Relaxed structures: SrPt2As2

In SrPt2As2, every Pt atom was replaced by Ni, Pd or Ag. Each began in the structure of SrPt2As2, and the atoms and the lattice relaxed within its symmetry.

SrPt2As2 (P4/nmm), unstable to distortion according to a learned potential, relaxed in PBEsol (VASP):
{"group": "P4/nmm", "origin": 2, "cell": {"a": 4.459, "c": 9.871}, "sites": [["As", "2b", 0.25, 0.75, 0.5], ["As", "2c", 0.25, 0.25, 0.8711], ["Pt", "2a", 0.25, 0.75, 0], ["Pt", "2c", 0.25, 0.25, 0.6201], ["Sr", "2c", 0.25, 0.25, 0.2506]]}

SrAg2As2 (P4/nmm), held on the lattice of SrPt2As2, relaxed in PBEsol (VASP):
{"group": "P4/nmm", "origin": 2, "cell": {"a": 4.459, "c": 9.871}, "sites": [["Ag", "2a", 0.25, 0.75, 0], ["Ag", "2c", 0.25, 0.25, 0.6237], ["As", "2b", 0.25, 0.75, 0.5], ["As", "2c", 0.25, 0.25, 0.8683], ["Sr", "2c", 0.25, 0.25, 0.2514]]}
